Relaxed structures: FeGe2

In FeGe2, one Ge atom in 16 was replaced by Na, Rh or Re. All runs used one cell of 24 atoms, in which the atoms and the lattice relaxed.

Na substituting for Ge in FeGe2 (I4/mcm), 1 in 16, spin-polarized, relaxed in r2SCAN:
{"group": "Imm2", "cell": {"a": 8.537, "b": 9.859, "c": 8.37}, "sites": [["Fe", "8e", 0.2362, 0.1297, 0.7605], ["Fe", "8e", 0.2481, 0.1245, 0.252], ["Ge", "2a", 0, 0, 0.1628], ["Ge", "2a", 0, 0, 0.8585], ["Ge", "2b", 0, 0.5, 0.7809], ["Ge", "4c", 0.157, 0.5, 0.4899], ["Ge", "4c", 0.159, 0, 0.5092], ["Ge", "4d", 0, 0.2407, 0.6509], ["Ge", "4d", 0, 0.2596, 0.3449], ["Ge", "8e", 0.1533, 0.2577, 0.0071], ["Na", "2b", 0, 0.5, 0.1298]]}

Na substituting for Ge in FeGe2 (I4/mcm), 1 in 16, spin-polarized, relaxed in PBEsol:
{"group": "Imm2", "cell": {"a": 8.356, "b": 9.786, "c": 8.198}, "sites": [["Fe", "8e", 0.2358, 0.1303, 0.7588], ["Fe", "8e", 0.2499, 0.1235, 0.2522], ["Ge", "2a", 0, 0, 0.1651], ["Ge", "2a", 0, 0, 0.8552], ["Ge", "2b", 0, 0.5, 0.7898], ["Ge", "4c", 0.1595, 0, 0.5088], ["Ge", "4c", 0.1602, 0.5, 0.4895], ["Ge", "4d", 0, 0.2436, 0.6529], ["Ge", "4d", 0, 0.2577, 0.3412], ["Ge", "8e", 0.1556, 0.2555, 0.0066], ["Na", "2b", 0, 0.5, 0.1346]]}

Rh substituting for Ge in FeGe2 (I4/mcm), 1 in 16, spin-polarized, relaxed in r2SCAN:
{"group": "Imm2", "cell": {"a": 8.478, "b": 9.755, "c": 8.356}, "sites": [["Fe", "8e", 0.2385, 0.1265, 0.7554], ["Fe", "8e", 0.25, 0.3752, 0.7476], ["Ge", "2a", 0, 0, 0.1567], ["Ge", "2a", 0, 0, 0.8547], ["Ge", "2b", 0, 0.5, 0.841], ["Ge", "4c", 0.1543, 0.5, 0.4966], ["Ge", "4c", 0.157, 0, 0.5], ["Ge", "4d", 0, 0.2543, 0.649], ["Ge", "4d", 0, 0.2631, 0.335], ["Ge", "8e", 0.1522, 0.2661, 0.0074], ["Rh", "2b", 0, 0.5, 0.1448]]}

Rh substituting for Ge in FeGe2 (I4/mcm), 1 in 16, spin-polarized, relaxed in PBEsol:
{"group": "Imm2", "cell": {"a": 8.334, "b": 9.673, "c": 8.156}, "sites": [["Fe", "8e", 0.2361, 0.1285, 0.7537], ["Fe", "8e", 0.2492, 0.3758, 0.7482], ["Ge", "2a", 0, 0, 0.1594], ["Ge", "2a", 0, 0, 0.8501], ["Ge", "2b", 0, 0.5, 0.847], ["Ge", "4c", 0.1588, 0.5, 0.4929], ["Ge", "4c", 0.161, 0, 0.5026], ["Ge", "4d", 0, 0.2528, 0.6512], ["Ge", "4d", 0, 0.2629, 0.3326], ["Ge", "8e", 0.1548, 0.2611, 0.0049], ["Rh", "2b", 0, 0.5, 0.1577]]}

Re substituting for Ge in FeGe2 (I4/mcm), 1 in 16, spin-polarized, relaxed in r2SCAN:
{"group": "Imm2", "cell": {"a": 8.487, "b": 9.774, "c": 8.286}, "sites": [["Fe", "8e", 0.2388, 0.1261, 0.7527], ["Fe", "8e", 0.2481, 0.3761, 0.7463], ["Ge", "2a", 0, 0, 0.155], ["Ge", "2a", 0, 0, 0.8517], ["Ge", "2b", 0, 0.5, 0.8546], ["Ge", "4c", 0.1536, 0.5, 0.4925], ["Ge", "4c", 0.1583, 0, 0.5], ["Ge", "4d", 0, 0.2551, 0.6487], ["Ge", "4d", 0, 0.2593, 0.3339], ["Ge", "8e", 0.1523, 0.2648, 0.006], ["Re", "2b", 0, 0.5, 0.1686]]}

Re substituting for Ge in FeGe2 (I4/mcm), 1 in 16, spin-polarized, relaxed in PBEsol:
{"group": "Imm2", "cell": {"a": 8.254, "b": 9.773, "c": 8.123}, "sites": [["Fe", "8e", 0.2414, 0.13, 0.7536], ["Fe", "8e", 0.249, 0.3775, 0.7465], ["Ge", "2a", 0, 0, 0.1547], ["Ge", "2a", 0, 0, 0.8447], ["Ge", "2b", 0, 0.5, 0.8515], ["Ge", "4c", 0.157, 0.5, 0.4908], ["Ge", "4c", 0.1645, 0, 0.5043], ["Ge", "4d", 0, 0.2535, 0.6518], ["Ge", "4d", 0, 0.2558, 0.3353], ["Ge", "8e", 0.1557, 0.2598, 0.0037], ["Re", "2b", 0, 0.5, 0.1697]]}
